Relaxed structures: Sr2Ir2O7

One point defect at a time was put into Sr2Ir2O7: Sr vacancy; Ir vacancy. The perfect cell has 44 atoms. Its lattice was held, and the atoms relaxed.

Sr2Ir2O7 (Fd-3m), spin-polarized, relaxed in r2SCAN:
{"group": "Fd-3m", "origin": 2, "cell": {"a": 10.428}, "sites": [["Ir", "16d", 0, 0, 0.5], ["O", "8a", 0.125, 0.125, 0.125], ["O", "48f", 0.0672, 0.375, 0.875], ["Sr", "16c", 0, 0, 0]]}

Sr2Ir2O7 (Fd-3m), spin-polarized, relaxed in PBEsol (doubtful):
{"group": "Fd-3m", "origin": 2, "cell": {"a": 10.386}, "sites": [["Ir", "16d", 0, 0, 0.5], ["O", "8a", 0.125, 0.125, 0.125], ["O", "48f", 0.0678, 0.375, 0.875], ["Sr", "16c", 0, 0, 0]]}

A neutral Sr vacancy in Sr2Ir2O7 (Fd-3m), 44-atom cell, spin-polarized, relaxed in r2SCAN:
{"group": "P2/m", "cell": {"a": 7.374, "b": 7.374, "c": 10.428, "beta": 90.0}, "sites": [["Ir", "1b", 0, 0.5, 0], ["Ir", "1c", 0, 0, 0.5], ["Ir", "1e", 0.5, 0.5, 0], ["Ir", "1g", 0.5, 0, 0.5], ["Ir", "4o", 0.2483, 0.2486, 0.2486], ["O", "2m", 0.2394, 0, 0.1915], ["O", "2m", 0.2498, 0, 0.5705], ["O", "2m", 0.2642, 0, 0.9006], ["O", "2n", 0.2453, 0.5, 0.3179], ["O", "2n", 0.2494, 0.5, 0.9321], ["O", "2n", 0.2514, 0.5, 0.6342], ["O", "4o", 0.0533, 0.3058, 0.1249], ["O", "4o", 0.0564, 0.1956, 0.3757], ["O", "4o", 0.436, 0.3166, 0.1262], ["O", "4o", 0.4409, 0.1923, 0.375], ["Sr", "1a", 0, 0, 0], ["Sr", "1f", 0, 0.5, 0.5], ["Sr", "1h", 0.5, 0.5, 0.5], ["Sr", "4o", 0.2615, 0.2458, 0.7584]]}

A neutral Sr vacancy in Sr2Ir2O7 (Fd-3m), 44-atom cell, spin-polarized, relaxed in PBEsol (doubtful):
{"group": "P2/m", "cell": {"a": 7.344, "b": 7.344, "c": 10.386, "beta": 90.0}, "sites": [["Ir", "1b", 0, 0.5, 0], ["Ir", "1c", 0, 0, 0.5], ["Ir", "1e", 0.5, 0.5, 0], ["Ir", "1g", 0.5, 0, 0.5], ["Ir", "4o", 0.2481, 0.2484, 0.2488], ["O", "2m", 0.24, 0, 0.1905], ["O", "2m", 0.2495, 0, 0.5703], ["O", "2m", 0.2601, 0, 0.8979], ["O", "2n", 0.2452, 0.5, 0.3189], ["O", "2n", 0.2499, 0.5, 0.9323], ["O", "2n", 0.2509, 0.5, 0.6334], ["O", "4o", 0.0529, 0.3063, 0.1255], ["O", "4o", 0.0569, 0.1958, 0.3757], ["O", "4o", 0.4357, 0.3166, 0.1262], ["O", "4o", 0.4414, 0.1926, 0.3749], ["Sr", "1a", 0, 0, 0], ["Sr", "1f", 0, 0.5, 0.5], ["Sr", "1h", 0.5, 0.5, 0.5], ["Sr", "4o", 0.2627, 0.2459, 0.7582]]}

A neutral Ir vacancy in Sr2Ir2O7 (Fd-3m), 44-atom cell, spin-polarized, relaxed in r2SCAN (doubtful):
{"group": "P2/m", "cell": {"a": 7.374, "b": 7.374, "c": 10.428, "beta": 90.0}, "sites": [["Ir", "1b", 0, 0.5, 0], ["Ir", "1c", 0, 0, 0.5], ["Ir", "1e", 0.5, 0.5, 0], ["Ir", "4o", 0.2506, 0.2499, 0.2494], ["O", "2m", 0.2246, 0, 0.5633], ["O", "2m", 0.2452, 0, 0.1796], ["O", "2m", 0.2456, 0, 0.8749], ["O", "2n", 0.2471, 0.5, 0.3168], ["O", "2n", 0.2497, 0.5, 0.9292], ["O", "2n", 0.2546, 0.5, 0.6243], ["O", "4o", 0.0565, 0.2, 0.375], ["O", "4o", 0.0606, 0.3131, 0.123], ["O", "4o", 0.4287, 0.2021, 0.3621], ["O", "4o", 0.4421, 0.3074, 0.1216], ["Sr", "1a", 0, 0, 0], ["Sr", "1d", 0.5, 0, 0], ["Sr", "1f", 0, 0.5, 0.5], ["Sr", "1h", 0.5, 0.5, 0.5], ["Sr", "4o", 0.2541, 0.2478, 0.7464]]}

A neutral Ir vacancy in Sr2Ir2O7 (Fd-3m), 44-atom cell, spin-polarized, relaxed in PBEsol:
{"group": "P2/m", "cell": {"a": 7.344, "b": 7.344, "c": 10.386, "beta": 90.0}, "sites": [["Ir", "1b", 0, 0.5, 0], ["Ir", "1c", 0, 0, 0.5], ["Ir", "1e", 0.5, 0.5, 0], ["Ir", "4o", 0.2496, 0.25, 0.2489], ["O", "2m", 0.2268, 0, 0.5622], ["O", "2m", 0.2477, 0, 0.8733], ["O", "2m", 0.2496, 0, 0.1774], ["O", "2n", 0.2392, 0.5, 0.3175], ["O", "2n", 0.2499, 0.5, 0.9284], ["O", "2n", 0.2521, 0.5, 0.6252], ["O", "4o", 0.0553, 0.2001, 0.3747], ["O", "4o", 0.0619, 0.3114, 0.1233], ["O", "4o", 0.4296, 0.2056, 0.3627], ["O", "4o", 0.4409, 0.3081, 0.1218], ["Sr", "1a", 0, 0, 0], ["Sr", "1d", 0.5, 0, 0], ["Sr", "1f", 0, 0.5, 0.5], ["Sr", "1h", 0.5, 0.5, 0.5], ["Sr", "4o", 0.2562, 0.2479, 0.7461]]}
